Computed properties of ZrAuLi2 (Pmm2)

This crystal was derived from ZrAuAg2 (Pmm2) by replacing Ag by Li.

Structure relaxed by r2SCAN in our DFT code. Relaxed separately: PBEsol (our DFT code).

Computing times, on virtual CPUs of a shared AMD EPYC server
Method | k-points | One run
r2SCAN (our DFT code) | 12×9×6 | 56 s on 1 CPU
PBEsol (our DFT code) | 12×9×6 | 41 s on 1 CPU
rMGGAC (VASP) | 12×9×6 | not given
MS2 (VASP) | 12×9×6 | not given
HSE06 (our DFT code) | 10×7×5 | 87 s on 2 CPUs
HSEsol+SOC (our DFT code) | 10×7×5 | 2.7 min on 8 CPUs
One run is the wall time to compute the 4-atom cell from scratch, at fixed geometry with those k-points, plus any analysis of its bands, orbitals and charges, which differs between methods.

The cell's proportions changed by 26% as it relaxed. The plasma energy is the unscreened one, from the bands' slopes on the Fermi surface, which was sampled on a fine grid of its own, and not on the k-mesh. It is not the plasmon's energy, which is shifted by transitions between bands. Among metals that have been measured, Drude fits to optical data mostly come within 10% of such values for simple and noble metals. They are up to about 40% lower for transition metals and their compounds, and lower still for strongly correlated ones. The mean over directions is a root mean square. Spin-orbit coupling can matter with Au: in tests on metals with 5d elements, it lowered the plasma energy by 5% typically and 17% at most. The resistivity is only the part that phonons cause in a perfect, ordered crystal, by the Boltzmann equation with harmonic phonons and no thermal expansion. In tests, half of 74 compounds measured 1.1 to 2 times r2SCAN's value, or 1.2 to 2.1 times PBEsol's, in part from their defects. A quarter measured more, carbides often several times as much, and a few about a third less than was computed. Spin-orbit coupling is left out, and can matter with Au: in tests with Ta, W, Re, Ir and Pt, leaving it out put the resistivity 4 to 36% low. With a mean free path under about 3 nm a real metal's resistivity begins to saturate. That is left out, and may be why PBEsol puts titanium's and vanadium's about 25% high. Vanadium's is 60% high in r2SCAN, which makes its coupling too strong. The mean over directions is the inverse of the mean conductivity, and is near a polycrystal's value.

Orthorhombic, Pmm2 (No. 25), with a = 2.958 Å, b = 3.446 Å, c = 7.186 Å
Zr 1a (0, 0, 0.021)
Li 1a (0, 0, 0.472), 1d (1/2, 1/2, 0.697)
Au 1d (1/2, 1/2, 0.274)

Method | Formation energy (eV/atom) | Volume per atom (Å³) | Resistivity from phonons at 300 K (mean over directions), in μΩ cm | Drude plasma energy (mean over directions), in eV
r2SCAN | −0.188 | 18.32 | 54.2 | 4.00
PBEsol | −0.187 | 17.76 | 46.7 | 3.94

It has no band gap in r2SCAN, and the states at the Fermi level are mainly Zr d. It has none in HSE06 or HSEsol+SOC either.

At 0 K, r2SCAN finds no imaginary vibration in a supercell of 128 atoms.